Relaxed structures: Sc2MnCdC

In Sc2MnCdC, every Sc atom was replaced by Ti or Hf. Each began in the structure of Sc2MnCdC, and the atoms and the lattice relaxed within its symmetry.

Sc2MnCdC (P4/mmm), spin-polarized, relaxed in r2SCAN (our DFT code):
{"group": "P4/mmm", "cell": {"a": 4.606, "c": 3.954}, "sites": [["C", "1b", 0, 0, 0.5], ["Cd", "1c", 0.5, 0.5, 0], ["Mn", "1a", 0, 0, 0], ["Sc", "2e", 0, 0.5, 0.5]]}

Sc2MnCdC (P4/mmm), spin-polarized, relaxed in PBEsol (our DFT code):
{"group": "P4/mmm", "cell": {"a": 4.563, "c": 3.779}, "sites": [["C", "1b", 0, 0, 0.5], ["Cd", "1c", 0.5, 0.5, 0], ["Mn", "1a", 0, 0, 0], ["Sc", "2e", 0, 0.5, 0.5]]}

Sc2MnCdC (P4/mmm), spin-polarized, relaxed in GAM (VASP):
{"group": "P4/mmm", "cell": {"a": 4.655, "c": 4.008}, "sites": [["C", "1b", 0, 0, 0.5], ["Cd", "1c", 0.5, 0.5, 0], ["Mn", "1a", 0, 0, 0], ["Sc", "2e", 0, 0.5, 0.5]]}

Ti2MnCdC (P4/mmm), unstable to distortion according to a learned potential, relaxed in PBEsol (our DFT code):
{"group": "P4/mmm", "cell": {"a": 4.244, "c": 3.72}, "sites": [["C", "1b", 0, 0, 0.5], ["Cd", "1c", 0.5, 0.5, 0], ["Mn", "1a", 0, 0, 0], ["Ti", "2e", 0, 0.5, 0.5]]}

Ti2MnCdC (P4/mmm), unstable to distortion according to a learned potential, relaxed in GAM (VASP) (doubtful: a missing or small moment may come from starting with too little spin, or none):
{"group": "P4/mmm", "cell": {"a": 4.304, "c": 3.754}, "sites": [["C", "1b", 0, 0, 0.5], ["Cd", "1c", 0.5, 0.5, 0], ["Mn", "1a", 0, 0, 0], ["Ti", "2e", 0, 0.5, 0.5]]}

Hf2MnCdC (P4/mmm), unstable to distortion according to a learned potential, relaxed in PBEsol (our DFT code):
{"group": "P4/mmm", "cell": {"a": 4.544, "c": 3.718}, "sites": [["C", "1b", 0, 0, 0.5], ["Cd", "1c", 0.5, 0.5, 0], ["Hf", "2e", 0, 0.5, 0.5], ["Mn", "1a", 0, 0, 0]]}

Hf2MnCdC (P4/mmm), unstable to distortion according to a learned potential, relaxed in GAM (VASP) (doubtful: a missing or small moment may come from starting with too little spin, or none):
{"group": "P4/mmm", "cell": {"a": 4.596, "c": 3.751}, "sites": [["C", "1b", 0, 0, 0.5], ["Cd", "1c", 0.5, 0.5, 0], ["Hf", "2e", 0, 0.5, 0.5], ["Mn", "1a", 0, 0, 0]]}

Ti2MnCdC (I4/mmm), held on the lattice of Sc2MnCdC, spin-polarized, relaxed in r2SCAN (our DFT code):
{"group": "I4/mmm", "cell": {"a": 6.513, "c": 7.908}, "sites": [["C", "4e", 0, 0, 0.2504], ["Cd", "4c", 0, 0.5, 0], ["Mn", "2a", 0, 0, 0], ["Mn", "2b", 0, 0, 0.5], ["Ti", "8f", 0.25, 0.25, 0.25]]}

Ti2MnCdC (started in I4/mmm), held on the lattice of Sc2MnCdC, spin-polarized, relaxed in PBEsol (our DFT code):
{"group": "P4/mmm", "cell": {"a": 4.563, "c": 3.779}, "sites": [["C", "1b", 0, 0, 0.5], ["Cd", "1c", 0.5, 0.5, 0], ["Mn", "1a", 0, 0, 0], ["Ti", "2e", 0, 0.5, 0.5]]}

Ti2MnCdC (started in I4/mmm), held on the lattice of Sc2MnCdC, spin-polarized, relaxed in GAM (VASP):
{"group": "P4/mmm", "cell": {"a": 4.655, "c": 4.008}, "sites": [["C", "1b", 0, 0, 0.5], ["Cd", "1c", 0.5, 0.5, 0], ["Mn", "1a", 0, 0, 0], ["Ti", "2e", 0, 0.5, 0.5]]}
